Relaxed structures: TiSiO4

Biaxial strain was applied to TiSiO4 in the (100) plane. Positive strain is tensile. Indices refer to the conventional cell of the ordered crystal (C2). The atoms and the rest of the lattice relaxed, so that the only stress is the imposed one.

TiSiO4 (C2), relaxed in PBE (VASP):
{"group": "C2", "cell": {"a": 9.234, "b": 5.297, "c": 9.293, "beta": 91.01}, "sites": [["O", "2a", 0, 0.4118, 0], ["O", "2b", 0, 0.4566, 0.5], ["O", "4c", 0.1705, 0.5018, 0.7308], ["O", "4c", 0.1875, 0.8533, 0.9858], ["O", "4c", 0.2485, 0.711, 0.4842], ["Si", "4c", 0.1675, 0.4708, 0.5562], ["Ti", "4c", 0.1674, 0.5289, 0.9257]]}

TiSiO4 (C2), +0.5% biaxial strain in the (100) plane, relaxed in PBE (VASP):
{"group": "C2", "cell": {"a": 9.214, "b": 5.314, "c": 9.335, "beta": 90.89}, "sites": [["O", "2a", 0, 0.4096, 0], ["O", "2b", 0, 0.4618, 0.5], ["O", "4c", 0.1705, 0.5003, 0.7306], ["O", "4c", 0.1881, 0.8477, 0.987], ["O", "4c", 0.2485, 0.7164, 0.4868], ["Si", "4c", 0.1677, 0.4744, 0.5564], ["Ti", "4c", 0.1676, 0.5255, 0.9251]]}

TiSiO4 (C2), +1% biaxial strain in the (100) plane, relaxed in PBE (VASP):
{"group": "C2", "cell": {"a": 9.2, "b": 5.34, "c": 9.382, "beta": 90.01}, "sites": [["O", "2a", 0, 0.6234, 0], ["O", "2b", 0, 0.5011, 0.5], ["O", "4c", 0.1673, 0.5004, 0.2694], ["O", "4c", 0.1879, 0.1881, 0.0003], ["O", "4c", 0.2495, 0.2495, 0.4999], ["Si", "4c", 0.167, 0.5001, 0.4435], ["Ti", "4c", 0.167, 0.4996, 0.0751]]}

TiSiO4 (C2), +1.5% biaxial strain in the (100) plane, relaxed in PBE (VASP):
{"group": "C2", "cell": {"a": 9.165, "b": 5.367, "c": 9.429, "beta": 90.12}, "sites": [["O", "2a", 0, 0.6219, 0], ["O", "2b", 0, 0.4998, 0.5], ["O", "4c", 0.1678, 0.4992, 0.2699], ["O", "4c", 0.189, 0.1914, 0.9994], ["O", "4c", 0.2498, 0.2492, 0.5001], ["Si", "4c", 0.1675, 0.4994, 0.4434], ["Ti", "4c", 0.1675, 0.5, 0.076]]}

TiSiO4 (C2), +1.5% biaxial strain in the (100) plane, other dimensions held, relaxed in PBE (VASP):
{"group": "C2", "cell": {"a": 9.228, "b": 5.367, "c": 9.428, "beta": 90.92}, "sites": [["O", "2a", 0, 0.3921, 0], ["O", "2b", 0, 0.4937, 0.5], ["O", "4c", 0.1699, 0.4943, 0.7299], ["O", "4c", 0.1908, 0.8186, 0.9936], ["O", "4c", 0.2497, 0.7445, 0.4999], ["Si", "4c", 0.1679, 0.4943, 0.5562], ["Ti", "4c", 0.1671, 0.5055, 0.9239]]}
